Orthorhombic Ti2TaMoPt4Al8 from first principles

Ti2TaMoPt4Al8 was modelled from TiMoPt2Al4 (Pmm2; itself made from TiMoAl6 by substitution) by replacing 50% of the Mo by Ta in an ordered pattern.

Method
Structure relaxed by r2SCAN in our DFT code. Also run on that structure: the hybrid HSE06 (our DFT code). Relaxed separately: PBEsol (our DFT code) and the machine-learned potential MACE-MPA-0.

Computing times, on virtual CPUs of a shared AMD EPYC server
Method | k-points | One run
r2SCAN (our DFT code) | 6×6×6 | 2.5 min on 1 CPU
r2SCAN (VASP) | 6×6×6 | not given
PBEsol (our DFT code) | 6×6×6 | 1.8 min on 1 CPU
LAK (VASP) | 6×6×6 | not given
HSE06 (our DFT code) | 6×6×6 | 76 s on 12 CPUs
MACE-MPA-0 | n/a | under 1 s on 1 CPU
PBEsol+DMFT (w2dynamics) | 6×6×6 | not given
One run is the wall time to compute the 16-atom cell from scratch, at fixed geometry with those k-points, plus any analysis of its bands, orbitals and charges, which differs between methods. DMFT's k-points and times are for primitive cells, which can have fewer atoms, and one run covers its bands and all the iterations of its loop.

HSE06 tends to make a metal's bands too wide and its moments too large, so a GGA is often nearer to measurement. The density of states is a broadened average over interpolated bands, and can be 20% or more from the value at the Fermi level itself. The k-mesh alone can make changes of about 3% in the density of states, so its trend here is hardly resolved.

Structure
The crystal is orthorhombic (Fmm2). Its primitive cell in POSCAR format:
Ti2TaMoPt4Al8
1.0
-3.9038 3.9371 0
-3.9038 -3.9371 0
3.9038 0 8.0786
Al Ti Ta Mo Pt
8 2 1 1 4
Direct
0.2472 0.2472 0.4944
0.7609 0.7609 0.5218
0.3685 0.8712 0.2397
0.8712 0.3685 0.2397
0.151 0.151 0.7601
0.6091 0.6091 0.7601
0.8641 0.8641 0.2376
0.3735 0.3735 0.2376
0.2555 0.7555 0.5109
0.7555 0.2555 0.5109
0.99 0.99 0.9799
0.5 0.5 0
0.0046 0.5046 0.0092
0.5046 0.0046 0.0092
0.624 0.1204 0.7444
0.1204 0.624 0.7444

Properties
Property | r2SCAN | HSE06 | PBEsol | MACE-MPA-0
Formation energy (eV/atom) | −0.496 | n/a | −0.465 | −0.513
Volume per atom (Å³) | 15.52 | n/a | 15.38 | 15.73
Density of states within 0.4 eV of E_F (states/eV per atom) | 0.65 | 0.48 | 0.71 | n/a

It has no band gap in r2SCAN. It has none in HSE06 either. Dynamical mean-field theory (PBEsol+DMFT in w2dynamics; U = 3.2 eV and J = 0.53 eV on Mo d; U = 3.7 eV and J = 0.57 eV on Ti d) describes the paramagnet at 600 K. Such results depend on U and J. The paramagnet is a Fermi liquid. It has a mass enhancement of 1.1 and no large unscreened d moment.

Stability
At 0 K, PBEsol finds a vibration that is very soft or unstable.